Orthorhombic Sn3PbGe2Si2 from first principles

This crystal was built from Sn2GeSi (Pmm2; itself made from Si by substitution) by replacing 25% of the Sn by Pb in an ordered pattern.

The DFT code relaxed the cell in LDA, with the DFT code's soft PAW datasets, plane waves to 420 eV, Gaussian smearing of 0.1 eV. That geometry also served for r2SCAN+SOC. A copy was also relaxed with the machine-learned potential PET-OMAD-S.

Computing times, on virtual CPUs of a shared Intel Xeon (Granite Rapids) server
Method | k-points | One run
LDA | 6×6×6 | 2.8 min on 1 CPU
r2SCAN+SOC | 6×6×6 | 8.6 min on 2 CPUs
PET-OMAD-S | n/a | under 1 s on 1 CPU
One run is the wall time to compute the 8-atom cell from scratch, at fixed geometry with those k-points, plus any analysis of its bands, orbitals and charges, which differs between methods.

The density of states is a broadened average over interpolated bands, and can be 20% or more from the value at the Fermi level itself.

The crystal is orthorhombic (Fmm2). Its primitive cell in fractional coordinates:
a, b, c = 5.996, 5.996, 7.419 Å; α, β, γ = 113.3°, 113.3°, 91.21°
Si 0.1174 0.1174 0.7347
Si 0.6173 0.6173 0.7347
Ge 0.2578 0.2664 0.5242
Ge 0.7664 0.7578 0.5242
Pb 0.3845 0.8845 0.269
Sn 0.8852 0.3852 0.2704
Sn 0.9808 0.4808 0.9714
Sn 0.4906 0.9906 0.9714

Property | LDA | r2SCAN+SOC | PET-OMAD-S
Formation energy (eV/atom) | 0.172 | n/a | 0.159
Volume per atom (Å³) | 27.49 | n/a | 28.20
Bulk modulus (GPa) | n/a | n/a | 51
Density of states within 0.4 eV of E_F (states/eV per atom) | 0.15 | 0.10 | n/a

It has no band gap in LDA.

At 0 K, PET-OMAD-S finds no imaginary vibration in a supercell of 64 atoms. In LDA it is unstable against its elements.